Relaxed structures: Pb6SSe5

Biaxial strain was applied to Pb6SSe5 in the (100) plane. Positive strain is tensile. Indices refer to the conventional cell of the ordered crystal (C2/m). On the cubic axes of the simpler crystal in which S and Se aren't told apart, (100) is of the type {111}. The atoms and the rest of the lattice relaxed, so that the only stress is the imposed one.

Pb6SSe5 (C2/m), relaxed in HSE06:
{"group": "C2/m", "cell": {"a": 7.518, "b": 13.025, "c": 7.519, "beta": 109.49}, "sites": [["Pb", "4i", 0.2448, 0.5, 0.2541], ["Pb", "8j", 0.246, 0.3364, 0.7473], ["S", "2d", 0, 0.5, 0.5], ["Se", "2a", 0, 0, 0], ["Se", "4g", 0, 0.331, 0], ["Se", "4h", 0, 0.1659, 0.5]]}

Pb6SSe5 (C2/m), relaxed in HISS:
{"group": "C2/m", "cell": {"a": 7.493, "b": 12.983, "c": 7.493, "beta": 109.48}, "sites": [["Pb", "4i", 0.2449, 0.5, 0.2545], ["Pb", "8j", 0.2462, 0.3363, 0.7475], ["S", "2d", 0, 0.5, 0.5], ["Se", "2a", 0, 0, 0], ["Se", "4g", 0, 0.3311, 0], ["Se", "4h", 0, 0.1659, 0.5]]}

Pb6SSe5 (C2/m), -1% biaxial strain in the (100) plane, relaxed in HSE06:
{"group": "C2/m", "cell": {"a": 7.576, "b": 12.895, "c": 7.444, "beta": 109.13}, "sites": [["Pb", "4i", 0.2448, 0.5, 0.2536], ["Pb", "8j", 0.2458, 0.3364, 0.747], ["S", "2d", 0, 0.5, 0.5], ["Se", "2a", 0, 0, 0], ["Se", "4g", 0, 0.331, 0], ["Se", "4h", 0, 0.1661, 0.5]]}

Pb6SSe5 (C2/m), -1% biaxial strain in the (100) plane, relaxed in PBEsol:
{"group": "C2/m", "cell": {"a": 7.501, "b": 12.752, "c": 7.362, "beta": 109.12}, "sites": [["Pb", "4i", 0.2443, 0.5, 0.2529], ["Pb", "8j", 0.2454, 0.3366, 0.7463], ["S", "2d", 0, 0.5, 0.5], ["Se", "2a", 0, 0, 0], ["Se", "4g", 0, 0.3306, 0], ["Se", "4h", 0, 0.166, 0.5]]}

Pb6SSe5 (C2/m), -1% biaxial strain in the (100) plane, relaxed in r2SCAN:
{"group": "C2/m", "cell": {"a": 7.587, "b": 12.908, "c": 7.45, "beta": 109.13}, "sites": [["Pb", "4i", 0.2448, 0.5, 0.2535], ["Pb", "8j", 0.2457, 0.3364, 0.7469], ["S", "2d", 0, 0.5, 0.5], ["Se", "2a", 0, 0, 0], ["Se", "4g", 0, 0.331, 0], ["Se", "4h", 0, 0.1661, 0.5]]}

Pb6SSe5 (C2/m), -1% biaxial strain in the (100) plane, relaxed in HISS:
{"group": "C2/m", "cell": {"a": 7.551, "b": 12.853, "c": 7.42, "beta": 109.13}, "sites": [["Pb", "4i", 0.245, 0.5, 0.2539], ["Pb", "8j", 0.2459, 0.3363, 0.7472], ["S", "2d", 0, 0.5, 0.5], ["Se", "2a", 0, 0, 0], ["Se", "4g", 0, 0.3311, 0], ["Se", "4h", 0, 0.1661, 0.5]]}

Pb6SSe5 (C2/m), -0.5% biaxial strain in the (100) plane, relaxed in HSE06:
{"group": "C2/m", "cell": {"a": 7.547, "b": 12.96, "c": 7.482, "beta": 109.31}, "sites": [["Pb", "4i", 0.2448, 0.5, 0.2539], ["Pb", "8j", 0.2459, 0.3364, 0.7471], ["S", "2d", 0, 0.5, 0.5], ["Se", "2a", 0, 0, 0], ["Se", "4g", 0, 0.331, 0], ["Se", "4h", 0, 0.166, 0.5]]}

Pb6SSe5 (C2/m), -0.5% biaxial strain in the (100) plane, relaxed in PBEsol:
{"group": "C2/m", "cell": {"a": 7.466, "b": 12.816, "c": 7.399, "beta": 109.31}, "sites": [["Pb", "4i", 0.2443, 0.5, 0.253], ["Pb", "8j", 0.2455, 0.3365, 0.7464], ["S", "2d", 0, 0.5, 0.5], ["Se", "2a", 0, 0, 0], ["Se", "4g", 0, 0.3306, 0], ["Se", "4h", 0, 0.1659, 0.5]]}

Pb6SSe5 (C2/m), -0.5% biaxial strain in the (100) plane, relaxed in r2SCAN:
{"group": "C2/m", "cell": {"a": 7.556, "b": 12.973, "c": 7.487, "beta": 109.31}, "sites": [["Pb", "4i", 0.2448, 0.5, 0.2537], ["Pb", "8j", 0.2458, 0.3364, 0.747], ["S", "2d", 0, 0.5, 0.5], ["Se", "2a", 0, 0, 0], ["Se", "4g", 0, 0.331, 0], ["Se", "4h", 0, 0.166, 0.5]]}

Pb6SSe5 (C2/m), -0.5% biaxial strain in the (100) plane, relaxed in HISS:
{"group": "C2/m", "cell": {"a": 7.522, "b": 12.918, "c": 7.457, "beta": 109.3}, "sites": [["Pb", "4i", 0.245, 0.5, 0.2542], ["Pb", "8j", 0.246, 0.3363, 0.7473], ["S", "2d", 0, 0.5, 0.5], ["Se", "2a", 0, 0, 0], ["Se", "4g", 0, 0.3311, 0], ["Se", "4h", 0, 0.166, 0.5]]}

Pb6SSe5 (C2/m), +0.5% biaxial strain in the (100) plane, relaxed in HSE06:
{"group": "C2/m", "cell": {"a": 7.488, "b": 13.09, "c": 7.557, "beta": 109.67}, "sites": [["Pb", "4i", 0.2448, 0.5, 0.2545], ["Pb", "8j", 0.2462, 0.3364, 0.7475], ["S", "2d", 0, 0.5, 0.5], ["Se", "2a", 0, 0, 0], ["Se", "4g", 0, 0.3309, 0], ["Se", "4h", 0, 0.1658, 0.5]]}

Pb6SSe5 (C2/m), +0.5% biaxial strain in the (100) plane, relaxed in PBEsol:
{"group": "C2/m", "cell": {"a": 7.402, "b": 12.945, "c": 7.473, "beta": 109.69}, "sites": [["Pb", "4i", 0.2442, 0.5, 0.2533], ["Pb", "8j", 0.2456, 0.3365, 0.7466], ["S", "2d", 0, 0.5, 0.5], ["Se", "2a", 0, 0, 0], ["Se", "4g", 0, 0.3305, 0], ["Se", "4h", 0, 0.1658, 0.5]]}

Pb6SSe5 (C2/m), +0.5% biaxial strain in the (100) plane, relaxed in r2SCAN:
{"group": "C2/m", "cell": {"a": 7.495, "b": 13.103, "c": 7.563, "beta": 109.68}, "sites": [["Pb", "4i", 0.2447, 0.5, 0.2542], ["Pb", "8j", 0.2461, 0.3364, 0.7473], ["S", "2d", 0, 0.5, 0.5], ["Se", "2a", 0, 0, 0], ["Se", "4g", 0, 0.3309, 0], ["Se", "4h", 0, 0.1658, 0.5]]}

Pb6SSe5 (C2/m), +0.5% biaxial strain in the (100) plane, relaxed in HISS:
{"group": "C2/m", "cell": {"a": 7.464, "b": 13.048, "c": 7.532, "beta": 109.66}, "sites": [["Pb", "4i", 0.2449, 0.5, 0.2548], ["Pb", "8j", 0.2463, 0.3363, 0.7477], ["S", "2d", 0, 0.5, 0.5], ["Se", "2a", 0, 0, 0], ["Se", "4g", 0, 0.331, 0], ["Se", "4h", 0, 0.1658, 0.5]]}

Pb6SSe5 (C2/m), +1% biaxial strain in the (100) plane, relaxed in HSE06:
{"group": "C2/m", "cell": {"a": 7.459, "b": 13.155, "c": 7.594, "beta": 109.86}, "sites": [["Pb", "4i", 0.2447, 0.5, 0.2548], ["Pb", "8j", 0.2463, 0.3363, 0.7477], ["S", "2d", 0, 0.5, 0.5], ["Se", "2a", 0, 0, 0], ["Se", "4g", 0, 0.3309, 0], ["Se", "4h", 0, 0.1657, 0.5]]}

Pb6SSe5 (C2/m), +1% biaxial strain in the (100) plane, relaxed in PBEsol:
{"group": "C2/m", "cell": {"a": 7.37, "b": 13.009, "c": 7.51, "beta": 109.88}, "sites": [["Pb", "4i", 0.2442, 0.5, 0.2535], ["Pb", "8j", 0.2457, 0.3365, 0.7468], ["S", "2d", 0, 0.5, 0.5], ["Se", "2a", 0, 0, 0], ["Se", "4g", 0, 0.3305, 0], ["Se", "4h", 0, 0.1657, 0.5]]}

Pb6SSe5 (C2/m), +1% biaxial strain in the (100) plane, relaxed in r2SCAN:
{"group": "C2/m", "cell": {"a": 7.464, "b": 13.168, "c": 7.6, "beta": 109.86}, "sites": [["Pb", "4i", 0.2446, 0.5, 0.2545], ["Pb", "8j", 0.2462, 0.3364, 0.7475], ["S", "2d", 0, 0.5, 0.5], ["Se", "2a", 0, 0, 0], ["Se", "4g", 0, 0.3308, 0], ["Se", "4h", 0, 0.1657, 0.5]]}

Pb6SSe5 (C2/m), +1% biaxial strain in the (100) plane, relaxed in HISS:
{"group": "C2/m", "cell": {"a": 7.434, "b": 13.113, "c": 7.57, "beta": 109.85}, "sites": [["Pb", "4i", 0.2449, 0.5, 0.2552], ["Pb", "8j", 0.2465, 0.3363, 0.7479], ["S", "2d", 0, 0.5, 0.5], ["Se", "2a", 0, 0, 0], ["Se", "4g", 0, 0.3309, 0], ["Se", "4h", 0, 0.1656, 0.5]]}

Pb6SSe5 (C2/m), +1% biaxial strain in the (100) plane, other dimensions held, relaxed in HSE06:
{"group": "C2/m", "cell": {"a": 7.526, "b": 13.155, "c": 7.594, "beta": 109.67}, "sites": [["Pb", "4i", 0.2449, 0.5, 0.2549], ["Pb", "8j", 0.2463, 0.3363, 0.7477], ["S", "2d", 0, 0.5, 0.5], ["Se", "2a", 0, 0, 0], ["Se", "4g", 0, 0.3311, 0], ["Se", "4h", 0, 0.1658, 0.5]]}

Pb6SSe5 (C2/m), +1% biaxial strain in the (100) plane, other dimensions held, relaxed in PBEsol:
{"group": "C2/m", "cell": {"a": 7.443, "b": 13.009, "c": 7.51, "beta": 109.68}, "sites": [["Pb", "4i", 0.2444, 0.5, 0.2536], ["Pb", "8j", 0.2457, 0.3365, 0.7468], ["S", "2d", 0, 0.5, 0.5], ["Se", "2a", 0, 0, 0], ["Se", "4g", 0, 0.3307, 0], ["Se", "4h", 0, 0.1659, 0.5]]}

Pb6SSe5 (C2/m), +1% biaxial strain in the (100) plane, other dimensions held, relaxed in r2SCAN:
{"group": "C2/m", "cell": {"a": 7.535, "b": 13.168, "c": 7.6, "beta": 109.67}, "sites": [["Pb", "4i", 0.2448, 0.5, 0.2546], ["Pb", "8j", 0.2462, 0.3364, 0.7475], ["S", "2d", 0, 0.5, 0.5], ["Se", "2a", 0, 0, 0], ["Se", "4g", 0, 0.331, 0], ["Se", "4h", 0, 0.1658, 0.5]]}

Pb6SSe5 (C2/m), +1% biaxial strain in the (100) plane, other dimensions held, relaxed in HISS:
{"group": "C2/m", "cell": {"a": 7.501, "b": 13.113, "c": 7.57, "beta": 109.66}, "sites": [["Pb", "4i", 0.245, 0.5, 0.2553], ["Pb", "8j", 0.2465, 0.3363, 0.748], ["S", "2d", 0, 0.5, 0.5], ["Se", "2a", 0, 0, 0], ["Se", "4g", 0, 0.3311, 0], ["Se", "4h", 0, 0.1657, 0.5]]}
